Orthorhombic Cs2AsNO6 from first principles

Cs2AsNO6 was modelled from CsNO3 (Pmmn) by replacing 50% of the N by As in an ordered pattern.

How was it computed?
The geometry is from r2SCAN (our DFT code, 500 eV cutoff) under symmetry constraints. Single-point runs followed with G0W0@HSE06 (VASP). Values from PBEsol (our DFT code) follow a separate relaxation.

Computing times, on virtual CPUs of a shared AMD EPYC server
Method | k-points | One run
r2SCAN (our DFT code) | 5×4×5 | 90 s on 1 CPU
PBEsol (our DFT code) | 5×4×5 | 49 s on 1 CPU
r2SCAN (our DFT code, second run) | 5×4×5 | 36 s on 1 CPU
DD-RSH-CAM (VASP) | 3×2×3 | not given
HSE06 (our DFT code) | 3×2×3 | 40 s on 1 CPU
G0W0@HSE06 (VASP) | 2×2×2 | not given
evGW0@r2SCAN (VASP) | 2×2×2 | not given
G0W0+BSE (VASP) | 5×4×5 | not given
One run is the wall time to compute the 10-atom cell from scratch, at fixed geometry with those k-points, plus any analysis of its bands, orbitals and charges, which differs between methods. One run of DD-RSH-CAM (VASP) leaves out the run for its permittivity. The time of a method with +BSE in its name includes its semilocal bands and screening, but not the run whose gap it borrows.

A machine-learned potential finds that this structure, once disturbed, distorts and gains at least 39 meV per atom. The G0W0@HSE06 gap is rough, as its basis and k-mesh aren't fully converged.

What does the calculation predict?
Property | r2SCAN | G0W0@HSE06 | PBEsol
Band gap (eV) | 3.19 | 6.43 | 2.46
Formation energy (eV/atom) | −1.234 | n/a | −1.209
Volume per atom (Å³) | 19.12 | n/a | 18.84
Harmonic-mean electron mass (m_e) | 0.896 | n/a | 0.830

In r2SCAN the gap is nearly direct; the valence edge is mainly O p. The self-consistent evGW0@r2SCAN in the program VASP gives a band gap of 6.43 eV. The machine-learned potential SevenNet-l3i5 disagrees on the volume per atom, giving 20.81 Å³. Excitons were added by the Bethe-Salpeter equation (G0W0+BSE, in VASP), on r2SCAN bands moved rigidly to the gap of G0W0@HSE06. In tests, such excitons' binding energies lay 10 to 90% above those of published calculations. The ions are held still. In a polar crystal their screening weakens the real binding, at times severalfold if it is well under 1 eV. The equation's k-mesh and limited bands can put its refractive index 5% off, or 10% near the absorption edge. Too narrow a borrowed gap puts the excitons too low by as much, and an index too high. In G0W0+BSE, the lowest direct exciton's binding energy is 3.70 eV, the lowest bright exciton's energy is 4.97 eV and the mean refractive index at 589 nm is 1.60. The binding energy counts from the smallest direct gap, and that exciton is dark or weak.

What is known of its stability?
At 0 K, r2SCAN finds it unstable, with imaginary vibration at the zone centre (down to 54i cm⁻¹).

Where are the atoms?
The crystal is orthorhombic (Pmm2). Its primitive cell in extended XYZ format, in Å:
10
Lattice="0 0 5.6726 -6.1856 0 0 0 -5.4498 0" pbc="T T T"
As -3.093 -2.649 0
N 0 -2.787 2.836
O -3.093 -1.008 0
O 0 -4.036 2.836
O -1.679 -3.46 0
O -1.087 -2.151 2.836
O -4.507 -3.46 0
O -5.098 -2.151 2.836
Cs 0 -0.512 0
Cs -3.093 -5.034 2.836